Computed properties of Pb2RuNbO6 (P4/mmm)

Pb2RuNbO6 was modelled from Sr2RuNbO6 (P4/mmm; itself made from SrRuO3 by substitution) by replacing Sr by Pb.

We optimised the atoms and lattice with plane-wave PBE in VASP, keeping the symmetry. We then ran r2SCAN (VASP) and LDA (Quantum ESPRESSO) on the result. For comparison we relaxed it with the machine-learned potential MACE-MPA-0.

Computing times, on virtual CPUs of a shared server
Method | k-points | One run
PBE (VASP) | 8×8×4 | not given
LDA (Quantum ESPRESSO) | 8×8×4 | 2.7 min on 4 CPUs
r2SCAN (VASP) | 8×8×4 | not given
MACE-MPA-0 | n/a | under 1 s on 1 CPU
One run is the wall time to compute the 10-atom cell from scratch, at fixed geometry with those k-points, plus any analysis of its bands, orbitals and charges, which differs between methods.

A machine-learned potential finds that this structure, once disturbed, distorts and gains at least 19 meV per atom. The density of states is a broadened average over interpolated bands, and can be 20% or more from the value at the Fermi level itself. PBE often misses the gap of magnetic compounds like this one. Bulk Pb2RuNbO6 was computed with parallel spins. At its relaxed geometry under PBE, one antiparallel start ends about 60 meV per magnetic atom higher, and no other order was tried.

The crystal is tetragonal (P4/mmm). Its primitive cell in extended XYZ format, in Å:
10
Lattice="0 -2.8659 2.8659 0 2.8659 2.8659 -8.0195 0 0" pbc="T T T"
O 0 -1.433 1.433
O 0 1.433 1.433
O -6.048 0 0
O -4.01 -1.433 1.433
O -4.01 1.433 1.433
O -1.971 0 0
Pb -5.807 0 2.866
Pb -2.212 0 2.866
Nb 0 0 0
Ru -4.01 0 0

Method | Formation energy (eV/atom) | Spin moment per atom (μB) | Volume per atom (Å³) | Density of states at E_F (states/eV per atom)
PBE | −1.574 | 0.11 | 13.17 | 0.28
MACE-MPA-0 | −1.656 | n/a | 13.53 | n/a
r2SCAN | n/a | 0.11 | n/a | 0.22
LDA | n/a | 0.05 | n/a | 0.45

It has no band gap in PBE, and the states at the Fermi level are mainly Ru d.

At 0 K, MACE-MPA-0 finds it unstable, with imaginary vibration at the zone centre (down to 96i cm⁻¹).